Relaxed structures: MnAlSi

In MnAlSi, every Si atom was replaced by Ge, Sn or Pb. Each began in the structure of MnAlSi, and the atoms and the lattice relaxed within its symmetry.

MnAlSi (I4mm), relaxed in WC (GPAW):
{"group": "I4mm", "cell": {"a": 3.014, "c": 7.938}, "sites": [["Al", "2a", 0, 0, 0.6736], ["Mn", "2a", 0, 0, 0.9999], ["Si", "2a", 0, 0, 0.3582]]}

MnAlSi (I4mm), relaxed in BEEF-vdW (VASP):
{"group": "I4mm", "cell": {"a": 3.027, "c": 7.96}, "sites": [["Al", "2a", 0, 0, 0.6737], ["Mn", "2a", 0, 0, 0.0004], ["Si", "2a", 0, 0, 0.3575]]}

MnAlSi (I4mm), relaxed in HISS (our DFT code):
{"group": "I4mm", "cell": {"a": 2.959, "c": 7.895}, "sites": [["Al", "2a", 0, 0, 0.6706], ["Mn", "2a", 0, 0, 0.0002], ["Si", "2a", 0, 0, 0.3608]]}

MnAlSi (I4mm), relaxed in HSE06 (our DFT code):
{"group": "I4mm", "cell": {"a": 2.98, "c": 7.929}, "sites": [["Al", "2a", 0, 0, 0.6715], ["Mn", "2a", 0, 0, 0.9999], ["Si", "2a", 0, 0, 0.3602]]}

MnAlSi (I4mm), relaxed in LDA (CP2K):
{"group": "I4mm", "cell": {"a": 2.971, "c": 7.806}, "sites": [["Al", "2a", 0, 0, 0.6734], ["Mn", "2a", 0, 0, 0.0007], ["Si", "2a", 0, 0, 0.3575]]}

MnAlGe (I4mm), relaxed in PBEsol (our DFT code):
{"group": "I4mm", "cell": {"a": 3.089, "c": 8.009}, "sites": [["Al", "2a", 0, 0, 0.6718], ["Ge", "2a", 0, 0, 0.3545], ["Mn", "2a", 0, 0, 0.0053]]}

MnAlGe (I4mm), relaxed in BEEF-vdW (VASP):
{"group": "I4mm", "cell": {"a": 3.125, "c": 8.082}, "sites": [["Al", "2a", 0, 0, 0.6715], ["Ge", "2a", 0, 0, 0.3537], ["Mn", "2a", 0, 0, 0.0064]]}

MnAlGe (I4mm), relaxed in HISS (our DFT code):
{"group": "I4mm", "cell": {"a": 3.058, "c": 7.927}, "sites": [["Al", "2a", 0, 0, 0.669], ["Ge", "2a", 0, 0, 0.3556], ["Mn", "2a", 0, 0, 0.007]]}

MnAlGe (I4mm), relaxed in HSE06 (our DFT code):
{"group": "I4mm", "cell": {"a": 3.077, "c": 7.982}, "sites": [["Al", "2a", 0, 0, 0.6697], ["Ge", "2a", 0, 0, 0.3553], ["Mn", "2a", 0, 0, 0.0065]]}

MnAlGe (I4mm), relaxed in LDA (CP2K):
{"group": "I4mm", "cell": {"a": 3.055, "c": 7.867}, "sites": [["Al", "2a", 0, 0, 0.672], ["Ge", "2a", 0, 0, 0.3537], ["Mn", "2a", 0, 0, 0.0059]]}

MnAlSn (I4mm), relaxed in WC (GPAW):
{"group": "I4mm", "cell": {"a": 3.239, "c": 8.668}, "sites": [["Al", "2a", 0, 0, 0.6583], ["Mn", "2a", 0, 0, 0.0225], ["Sn", "2a", 0, 0, 0.3508]]}

MnAlSn (I4mm), relaxed in BEEF-vdW (VASP):
{"group": "I4mm", "cell": {"a": 3.266, "c": 8.824}, "sites": [["Al", "2a", 0, 0, 0.6566], ["Mn", "2a", 0, 0, 0.0243], ["Sn", "2a", 0, 0, 0.3507]]}

MnAlSn (I4mm), relaxed in r2SCAN (our DFT code):
{"group": "I4mm", "cell": {"a": 3.237, "c": 8.686}, "sites": [["Al", "2a", 0, 0, 0.6578], ["Mn", "2a", 0, 0, 0.0229], ["Sn", "2a", 0, 0, 0.351]]}

MnAlSn (I4mm), relaxed in HISS (our DFT code):
{"group": "I4mm", "cell": {"a": 3.194, "c": 8.663}, "sites": [["Al", "2a", 0, 0, 0.6556], ["Mn", "2a", 0, 0, 0.0236], ["Sn", "2a", 0, 0, 0.3524]]}

MnAlSn (I4mm), relaxed in HSE06 (our DFT code):
{"group": "I4mm", "cell": {"a": 3.211, "c": 8.709}, "sites": [["Al", "2a", 0, 0, 0.6557], ["Mn", "2a", 0, 0, 0.0239], ["Sn", "2a", 0, 0, 0.352]]}

MnAlSn (I4mm), relaxed in LDA (CP2K):
{"group": "I4mm", "cell": {"a": 3.197, "c": 8.541}, "sites": [["Al", "2a", 0, 0, 0.658], ["Mn", "2a", 0, 0, 0.023], ["Sn", "2a", 0, 0, 0.3506]]}

MnAlPb (I4mm), spin-polarized, unstable to distortion according to a learned potential, relaxed in WC (GPAW):
{"group": "I4mm", "cell": {"a": 3.224, "c": 10.932}, "sites": [["Al", "2a", 0, 0, 0.6422], ["Mn", "2a", 0, 0, 0.0348], ["Pb", "2a", 0, 0, 0.3547]]}

MnAlPb (I4mm), spin-polarized, unstable to distortion according to a learned potential, relaxed in BEEF-vdW (VASP) (doubtful: it relaxed to a cell whose proportions differ from the given one's by over 8%):
{"group": "I4mm", "cell": {"a": 3.229, "c": 11.982}, "sites": [["Al", "2a", 0, 0, 0.645], ["Mn", "2a", 0, 0, 0.0337], ["Pb", "2a", 0, 0, 0.3529]]}

MnAlPb (I4mm), spin-polarized, unstable to distortion according to a learned potential, relaxed in r2SCAN (our DFT code) (doubtful: it relaxed to a cell whose proportions differ from the given one's by over 8%):
{"group": "I4mm", "cell": {"a": 3.184, "c": 12.083}, "sites": [["Al", "2a", 0, 0, 0.6479], ["Mn", "2a", 0, 0, 0.0304], ["Pb", "2a", 0, 0, 0.3533]]}

MnAlPb (I4mm), spin-polarized, unstable to distortion according to a learned potential, relaxed in HISS (our DFT code) (doubtful):
{"group": "I4mm", "cell": {"a": 3.215, "c": 12.516}, "sites": [["Al", "2a", 0, 0, 0.6564], ["Mn", "2a", 0, 0, 0.029], ["Pb", "2a", 0, 0, 0.3462]]}

MnAlPb (I4mm), spin-polarized, unstable to distortion according to a learned potential, relaxed in HSE06 (our DFT code) (doubtful):
{"group": "I4mm", "cell": {"a": 3.221, "c": 12.379}, "sites": [["Al", "2a", 0, 0, 0.6536], ["Mn", "2a", 0, 0, 0.0297], ["Pb", "2a", 0, 0, 0.3483]]}

MnAlPb (I4mm), spin-polarized, unstable to distortion according to a learned potential, relaxed in LDA (CP2K) (doubtful: it relaxed to a cell whose proportions differ from the given one's by over 8%):
{"group": "I4mm", "cell": {"a": 3.063, "c": 11.827}, "sites": [["Al", "2a", 0, 0, 0.6451], ["Mn", "2a", 0, 0, 0.0299], ["Pb", "2a", 0, 0, 0.3566]]}

MnAlGe (I4mm), held on the lattice of MnAlSi, relaxed in PBEsol (our DFT code):
{"group": "I4mm", "cell": {"a": 3.0, "c": 7.932}, "sites": [["Al", "2a", 0, 0, 0.6709], ["Ge", "2a", 0, 0, 0.3546], ["Mn", "2a", 0, 0, 0.0061]]}

MnAlGe (I4mm), held on the lattice of MnAlSi, relaxed in WC (GPAW):
{"group": "I4mm", "cell": {"a": 3.014, "c": 7.938}, "sites": [["Al", "2a", 0, 0, 0.671], ["Ge", "2a", 0, 0, 0.3542], ["Mn", "2a", 0, 0, 0.0064]]}

MnAlGe (I4mm), held on the lattice of MnAlSi, relaxed in BEEF-vdW (VASP):
{"group": "I4mm", "cell": {"a": 3.027, "c": 7.96}, "sites": [["Al", "2a", 0, 0, 0.671], ["Ge", "2a", 0, 0, 0.3534], ["Mn", "2a", 0, 0, 0.0072]]}

MnAlGe (I4mm), held on the lattice of MnAlSi, relaxed in r2SCAN (our DFT code):
{"group": "I4mm", "cell": {"a": 2.998, "c": 7.925}, "sites": [["Al", "2a", 0, 0, 0.6706], ["Ge", "2a", 0, 0, 0.3543], ["Mn", "2a", 0, 0, 0.0067]]}

MnAlGe (I4mm), held on the lattice of MnAlSi, relaxed in HISS (our DFT code):
{"group": "I4mm", "cell": {"a": 2.959, "c": 7.895}, "sites": [["Al", "2a", 0, 0, 0.668], ["Ge", "2a", 0, 0, 0.356], ["Mn", "2a", 0, 0, 0.0076]]}

MnAlGe (I4mm), held on the lattice of MnAlSi, relaxed in HSE06 (our DFT code):
{"group": "I4mm", "cell": {"a": 2.98, "c": 7.929}, "sites": [["Al", "2a", 0, 0, 0.6688], ["Ge", "2a", 0, 0, 0.3556], ["Mn", "2a", 0, 0, 0.0073]]}

MnAlGe (I4mm), held on the lattice of MnAlSi, relaxed in LDA (CP2K):
{"group": "I4mm", "cell": {"a": 2.971, "c": 7.806}, "sites": [["Al", "2a", 0, 0, 0.6712], ["Ge", "2a", 0, 0, 0.3539], ["Mn", "2a", 0, 0, 0.0065]]}
